Relaxed structures: GeSb2S2Te2

Biaxial strain was applied to a sheet of GeSb2S2Te2 in its plane. Positive strain is tensile. Only the atoms relaxed in the strained cells.

A sheet of GeSb2S2Te2, relaxed in rVV10:
7
Lattice="4.111 0 0 -2.0555 3.5602 0 0 0 23.8812" pbc="T T F"
S 0 0 6.464
Sb 0 2.373 7.801
Te 2.055 1.187 9.944
Sb 0 0 12.097
Te 0 2.373 13.949
Ge 2.055 1.187 16.39
S 0 0 17.418

A sheet of GeSb2S2Te2, -1.6% biaxial strain in its plane, relaxed in rVV10:
7
Lattice="4.0452 0 0 -2.0226 3.5032 0 0 0 23.8812" pbc="T T F"
S 0 0 6.378
Sb 0 2.335 7.751
Te 2.023 1.168 9.916
Sb 0 0 12.096
Te 0 2.335 13.974
Ge 2.023 1.168 16.441
S 0 0 17.508

A sheet of GeSb2S2Te2, -0.8% biaxial strain in its plane, relaxed in rVV10:
7
Lattice="4.0781 0 0 -2.039 3.5317 0 0 0 23.8812" pbc="T T F"
S 0 0 6.422
Sb 0 2.354 7.776
Te 2.039 1.177 9.931
Sb 0 0 12.097
Te 0 2.354 13.962
Ge 2.039 1.177 16.414
S 0 0 17.462

A sheet of GeSb2S2Te2, +0.8% biaxial strain in its plane, relaxed in rVV10:
7
Lattice="4.1438 0 0 -2.0719 3.5887 0 0 0 23.8812" pbc="T T F"
S 0 0 6.506
Sb 0 2.392 7.826
Te 2.072 1.196 9.957
Sb 0 0 12.097
Te 0 2.392 13.936
Ge 2.072 1.196 16.367
S 0 0 17.374

A sheet of GeSb2S2Te2, +1.6% biaxial strain in its plane, relaxed in rVV10:
7
Lattice="4.1767 0 0 -2.0884 3.6172 0 0 0 23.8812" pbc="T T F"
S 0 0 6.546
Sb 0 2.411 7.849
Te 2.088 1.206 9.971
Sb 0 0 12.099
Te 0 2.411 13.923
Ge 2.088 1.206 16.346
S 0 0 17.329
